Triclinic Sb4Te4SeS3 from first principles

Sb4Te4SeS3 was modelled from SbTeSe (C2/m) by replacing 75% of the Se by S in an ordered pattern.

PBEsol: plane-wave DFT (our DFT code), gave the structure
HSE06: hybrid DFT (VASP), relaxed for itself
PET-OMAD-S+D3(BJ): machine-learned potential, relaxed for itself

Computing times, on virtual CPUs of a shared AMD EPYC server
Method | k-points | One run
PBEsol (our DFT code) | 4×4×4 | 2.1 min on 1 CPU
HSE06 (VASP) | 2×2×2 | not given
HSE06 (our DFT code) | 2×2×2 | 78 s on 1 CPU
PET-OMAD-S+D3(BJ) | n/a | under 1 s on 1 CPU
One run is the wall time to compute the 12-atom cell from scratch, at fixed geometry with those k-points, plus any analysis of its bands, orbitals and charges, which differs between methods. Semilocal runs correct the energies, forces and stresses of HSE06 (VASP) and HSE06 (our DFT code) for a coarse k-mesh, and a single run's time leaves them out.

Spin-orbit coupling is left out of the properties listed below, though the crystal holds Sb and Te. The formation energy's elemental references include the S8 molecule. The HSE06 k-mesh is coarse, which can put its gap about 0.1 eV off. A review of the runs doubts the volume per atom, band gap, formation energy, harmonic-mean electron mass and bulk modulus from HSE06 (VASP), HSE06 (our DFT code) and r2SCAN (our DFT code), as this method may have relaxed the cell to another structure than the given one.

Triclinic, P1 (No. 1), with a = 7.338 Å, b = 7.496 Å, c = 7.711 Å, α = 104.1°, β = 102.0°, γ = 117.3°
S (0.970, 0.687, 0.172), (0.469, 0.187, 0.672), (0.528, 0.814, 0.328)
Se (0.047, 0.306, 0.823)
Sb (0.230, 0.769, 0.007), (0.723, 0.263, 0.501), (0.270, 0.740, 0.495), (0.773, 0.233, 0.997)
Te (0.590, 0.751, 0.828), (0.091, 0.253, 0.331), (0.904, 0.746, 0.673), (0.405, 0.253, 0.173)

At 0 K, PBEsol finds no imaginary vibration at the zone centre.

Band gap (eV): PBEsol gives 0.00, HSE06 gives 1.32
Formation energy (eV/atom): PBEsol gives −0.128, HSE06 gives −0.134, PET-OMAD-S+D3(BJ) gives −0.185
Volume per atom (Å³): PBEsol gives 28.31, HSE06 gives 32.10, PET-OMAD-S+D3(BJ) gives 25.57
Bulk modulus (GPa): PBEsol gives 23, PET-OMAD-S+D3(BJ) gives 42
Harmonic-mean electron mass (m_e): HSE06 gives 0.363

It has no band gap in PBEsol. r2SCAN in our DFT code has no result, as its relaxation didn't settle in 14 steps.